Relaxed structures: Sb4S3Se3

Sheets with different numbers of (001) layers were taken from layered Sb4S3Se3, stacked as in the bulk. Indices refer to the conventional cell of the ordered crystal (Pm). Each sheet stands free in vacuum, and its atoms and in-plane lattice relaxed.

A sheet of Sb4S3Se3 (Pm), 1 layer, relaxed in PBE+D3(BJ) (VASP):
10
Lattice="3.904 0 0 0 9.2642 0 0 0 17.8771" pbc="T T F"
Se 1.952 5.641 5.634
Sb 0 4.426 6.999
Se 0 0.654 7.355
Sb 1.952 7.948 7.973
S 1.952 3.106 9.067
Se 0 6.121 9.054
Sb 0 1.319 9.931
S 1.952 8.727 10.364
Sb 1.952 4.639 11.067
S 0 3.444 12.216

A sheet of Sb4S3Se3 (Pm), 2 layers, relaxed in PBE+D3(BJ) (VASP):
20
Lattice="3.9094 0 0 0 10.9826 0 0 0 23.6095" pbc="T T F"
Se 1.955 7.518 6.33
Se 0 10.498 7.149
Sb 0 5.835 7.248
S 1.955 3.929 8.449
Sb 1.955 9.283 8.509
Sb 0 1.92 9.245
Se 0 6.89 9.623
S 1.955 0.541 10.306
Sb 1.955 4.969 10.729
S 0 3.231 11.42
S 1.955 8.958 12.203
Sb 0 10.699 12.886
Se 0 6.082 13.144
S 1.955 1.42 14.108
Sb 1.955 7.565 14.321
Sb 0 3.794 15.08
S 0 9.556 15.114
Sb 1.955 0.4 16.348
Se 1.955 5.047 16.398
Se 0 2.077 17.278
